Relaxed structures: RuCo2NiSi8

Hydrostatic pressure was applied to RuCo2NiSi8. The atoms and the lattice relaxed at each pressure.

RuCo2NiSi8 (Cm), unstable to distortion according to a learned potential, relaxed in optB88-vdW (VASP):
{"group": "Cm", "cell": {"a": 12.874, "b": 3.827, "c": 6.73, "beta": 99.28}, "sites": [["Co", "2a", 0.0029, 0, 0.0121], ["Co", "2a", 0.2501, 0.5, 0.245], ["Ni", "2a", 0.4966, 0, 0.4994], ["Ru", "2a", 0.2501, 0, 0.7431], ["Si", "2a", 0.0572, 0, 0.6948], ["Si", "2a", 0.0657, 0.5, 0.1881], ["Si", "2a", 0.1818, 0.5, 0.543], ["Si", "2a", 0.1863, 0, 0.0686], ["Si", "2a", 0.3116, 0, 0.4203], ["Si", "2a", 0.3199, 0.5, 0.9505], ["Si", "2a", 0.4344, 0.5, 0.3113], ["Si", "2a", 0.4433, 0, 0.8238]]}

RuCo2NiSi8 (Cm), at 4 GPa, relaxed in r2SCAN (VASP):
{"group": "Cm", "cell": {"a": 12.643, "b": 3.752, "c": 6.614, "beta": 99.13}, "sites": [["Co", "2a", 0.0029, 0, 0.009], ["Co", "2a", 0.2502, 0.5, 0.2475], ["Ni", "2a", 0.4968, 0, 0.4976], ["Ru", "2a", 0.25, 0, 0.7455], ["Si", "2a", 0.0569, 0, 0.6922], ["Si", "2a", 0.0653, 0.5, 0.1868], ["Si", "2a", 0.1811, 0.5, 0.5436], ["Si", "2a", 0.1862, 0, 0.0706], ["Si", "2a", 0.312, 0, 0.4221], ["Si", "2a", 0.3203, 0.5, 0.9528], ["Si", "2a", 0.4349, 0.5, 0.3102], ["Si", "2a", 0.4434, 0, 0.822]]}

RuCo2NiSi8 (Cm), at 4 GPa, relaxed in PBEsol (GPAW):
{"group": "Cm", "cell": {"a": 12.667, "b": 3.761, "c": 6.619, "beta": 99.22}, "sites": [["Co", "2a", 0.0026, 0, 0.0089], ["Co", "2a", 0.2503, 0.5, 0.2475], ["Ni", "2a", 0.4971, 0, 0.4979], ["Ru", "2a", 0.2498, 0, 0.7455], ["Si", "2a", 0.0571, 0, 0.6922], ["Si", "2a", 0.0652, 0.5, 0.1869], ["Si", "2a", 0.1815, 0.5, 0.5442], ["Si", "2a", 0.1861, 0, 0.0703], ["Si", "2a", 0.3124, 0, 0.4231], ["Si", "2a", 0.3198, 0.5, 0.9517], ["Si", "2a", 0.4351, 0.5, 0.3105], ["Si", "2a", 0.443, 0, 0.8213]]}

RuCo2NiSi8 (Cm), at 4 GPa, relaxed in optB88-vdW (VASP):
{"group": "Cm", "cell": {"a": 12.772, "b": 3.793, "c": 6.679, "beta": 99.21}, "sites": [["Co", "2a", 0.0029, 0, 0.0115], ["Co", "2a", 0.2502, 0.5, 0.2455], ["Ni", "2a", 0.4967, 0, 0.4991], ["Ru", "2a", 0.25, 0, 0.7435], ["Si", "2a", 0.0571, 0, 0.6942], ["Si", "2a", 0.0656, 0.5, 0.188], ["Si", "2a", 0.1814, 0.5, 0.5428], ["Si", "2a", 0.1862, 0, 0.069], ["Si", "2a", 0.3119, 0, 0.4207], ["Si", "2a", 0.32, 0.5, 0.9511], ["Si", "2a", 0.4346, 0.5, 0.3112], ["Si", "2a", 0.4433, 0, 0.8233]]}

RuCo2NiSi8 (Cm), at 8 GPa, relaxed in r2SCAN (VASP):
{"group": "Cm", "cell": {"a": 12.567, "b": 3.728, "c": 6.575, "beta": 99.11}, "sites": [["Co", "2a", 0.0028, 0, 0.0087], ["Co", "2a", 0.2503, 0.5, 0.2477], ["Ni", "2a", 0.4968, 0, 0.4975], ["Ru", "2a", 0.2499, 0, 0.7457], ["Si", "2a", 0.0568, 0, 0.6919], ["Si", "2a", 0.0652, 0.5, 0.1868], ["Si", "2a", 0.1809, 0.5, 0.5434], ["Si", "2a", 0.1861, 0, 0.0709], ["Si", "2a", 0.3122, 0, 0.4224], ["Si", "2a", 0.3203, 0.5, 0.9531], ["Si", "2a", 0.4351, 0.5, 0.3102], ["Si", "2a", 0.4434, 0, 0.8216]]}

RuCo2NiSi8 (Cm), at 8 GPa, relaxed in PBEsol (GPAW):
{"group": "Cm", "cell": {"a": 12.58, "b": 3.735, "c": 6.583, "beta": 99.13}, "sites": [["Co", "2a", 0.0027, 0, 0.0088], ["Co", "2a", 0.2502, 0.5, 0.2475], ["Ni", "2a", 0.4969, 0, 0.4982], ["Ru", "2a", 0.25, 0, 0.7453], ["Si", "2a", 0.0571, 0, 0.6921], ["Si", "2a", 0.0651, 0.5, 0.1871], ["Si", "2a", 0.1812, 0.5, 0.544], ["Si", "2a", 0.1861, 0, 0.0701], ["Si", "2a", 0.3124, 0, 0.4226], ["Si", "2a", 0.3198, 0.5, 0.952], ["Si", "2a", 0.4352, 0.5, 0.3107], ["Si", "2a", 0.4432, 0, 0.8216]]}

RuCo2NiSi8 (Cm), at 8 GPa, relaxed in optB88-vdW (VASP):
{"group": "Cm", "cell": {"a": 12.681, "b": 3.764, "c": 6.634, "beta": 99.14}, "sites": [["Co", "2a", 0.0029, 0, 0.011], ["Co", "2a", 0.2502, 0.5, 0.246], ["Ni", "2a", 0.4966, 0, 0.4989], ["Ru", "2a", 0.25, 0, 0.7439], ["Si", "2a", 0.0569, 0, 0.6936], ["Si", "2a", 0.0655, 0.5, 0.188], ["Si", "2a", 0.1812, 0.5, 0.5428], ["Si", "2a", 0.1862, 0, 0.0693], ["Si", "2a", 0.3121, 0, 0.4209], ["Si", "2a", 0.3201, 0.5, 0.9515], ["Si", "2a", 0.4347, 0.5, 0.3112], ["Si", "2a", 0.4434, 0, 0.8229]]}

RuCo2NiSi8 (Cm), at 12 GPa, relaxed in r2SCAN (VASP):
{"group": "Cm", "cell": {"a": 12.496, "b": 3.706, "c": 6.537, "beta": 99.07}, "sites": [["Co", "2a", 0.0029, 0, 0.0084], ["Co", "2a", 0.2503, 0.5, 0.248], ["Ni", "2a", 0.4968, 0, 0.4975], ["Ru", "2a", 0.25, 0, 0.7459], ["Si", "2a", 0.0567, 0, 0.6915], ["Si", "2a", 0.0651, 0.5, 0.1868], ["Si", "2a", 0.1808, 0.5, 0.5435], ["Si", "2a", 0.1861, 0, 0.0711], ["Si", "2a", 0.3123, 0, 0.4224], ["Si", "2a", 0.3204, 0.5, 0.9533], ["Si", "2a", 0.4352, 0.5, 0.3103], ["Si", "2a", 0.4435, 0, 0.8215]]}

RuCo2NiSi8 (Cm), at 12 GPa, relaxed in PBEsol (GPAW):
{"group": "Cm", "cell": {"a": 12.514, "b": 3.712, "c": 6.545, "beta": 99.12}, "sites": [["Co", "2a", 0.0027, 0, 0.0084], ["Co", "2a", 0.2503, 0.5, 0.2479], ["Ni", "2a", 0.497, 0, 0.4978], ["Ru", "2a", 0.2499, 0, 0.7457], ["Si", "2a", 0.0569, 0, 0.6916], ["Si", "2a", 0.065, 0.5, 0.187], ["Si", "2a", 0.181, 0.5, 0.544], ["Si", "2a", 0.1861, 0, 0.0705], ["Si", "2a", 0.3126, 0, 0.4231], ["Si", "2a", 0.3199, 0.5, 0.9523], ["Si", "2a", 0.4354, 0.5, 0.3106], ["Si", "2a", 0.4432, 0, 0.8211]]}

RuCo2NiSi8 (Cm), at 12 GPa, relaxed in optB88-vdW (VASP):
{"group": "Cm", "cell": {"a": 12.605, "b": 3.737, "c": 6.592, "beta": 99.11}, "sites": [["Co", "2a", 0.0029, 0, 0.0104], ["Co", "2a", 0.2502, 0.5, 0.2465], ["Ni", "2a", 0.4967, 0, 0.4985], ["Ru", "2a", 0.25, 0, 0.7444], ["Si", "2a", 0.0569, 0, 0.6931], ["Si", "2a", 0.0654, 0.5, 0.1878], ["Si", "2a", 0.1809, 0.5, 0.5429], ["Si", "2a", 0.1861, 0, 0.0697], ["Si", "2a", 0.3123, 0, 0.4214], ["Si", "2a", 0.3202, 0.5, 0.9519], ["Si", "2a", 0.4349, 0.5, 0.311], ["Si", "2a", 0.4434, 0, 0.8224]]}
